Tetragonal Cd6SeTe5 from first principles

This crystal was built from Hg6SeTe5 (P-4m2; itself made from HgTe by substitution) by replacing Hg by Cd.

The geometry is from PBEsol (our DFT code, 420 eV cutoff) under symmetry constraints. Single-point runs followed with the hybrid HSE06 (VASP). Values from the machine-learned potential PET-OMat-S follow a separate relaxation.

Computing times, on virtual CPUs of a shared AMD EPYC server
Method | k-points | One run
PBEsol (our DFT code) | 5×5×1 | 26 s on 1 CPU
r2SCAN (our DFT code) | 5×5×1 | 47 s on 1 CPU
TASK (VASP) | 5×5×1 | not given
B3PW91 (VASP) | 3×3×1 | not given
HSE06 (VASP) | 4×4×1 | not given
PET-OMat-S | n/a | under 1 s on 1 CPU
One run is the wall time to compute the 12-atom cell from scratch, at fixed geometry with those k-points, plus any analysis of its bands, orbitals and charges, which differs between methods. Semilocal runs correct the energies, forces and stresses of HSE06 (VASP) for a coarse k-mesh, and a single run's time leaves them out.

Spin-orbit coupling is left out of the properties listed below, though the crystal holds Te. The HSE06 k-mesh is coarse, which can put its gap about 0.1 eV off.

The crystal is tetragonal (P-4m2). Its primitive cell in JSON:
{"lattice_angstrom": [[4.5535, 0.0, 0.0], [0.0, 4.5535, 0.0], [0.0, 0.0, 19.1564]], "species": ["Se", "Te", "Te", "Te", "Te", "Te", "Cd", "Cd", "Cd", "Cd", "Cd", "Cd"], "fractional": [[0.0, 0.0, 0.0], [0.5, 0.5, 0.8417], [0.5, 0.5, 0.1583], [0.0, 0.0, 0.3291], [0.5, 0.5, 0.5], [0.0, 0.0, 0.6709], [0.5, 0.0, 0.5855], [0.0, 0.5, 0.7565], [0.5, 0.0, 0.9267], [0.0, 0.5, 0.0733], [0.5, 0.0, 0.2435], [0.0, 0.5, 0.4145]]}

At 0 K, PBEsol finds no imaginary vibration at the zone centre.

Property | Method and value
Band gap (eV) | PBEsol gives 0.56, HSE06 gives 1.53
Formation energy (eV/atom) | PBEsol gives −0.404, PET-OMat-S gives −0.483
Volume per atom (Å³) | PBEsol gives 33.10, PET-OMat-S gives 35.22
Bulk modulus (GPa) | PBEsol gives 43, PET-OMat-S gives 36

In PBEsol the gap is direct; the valence edge is mainly Te p; the conduction edge is mainly Cd s and Te s. TASK in the program VASP disagrees on the band gap, giving 1.93 eV.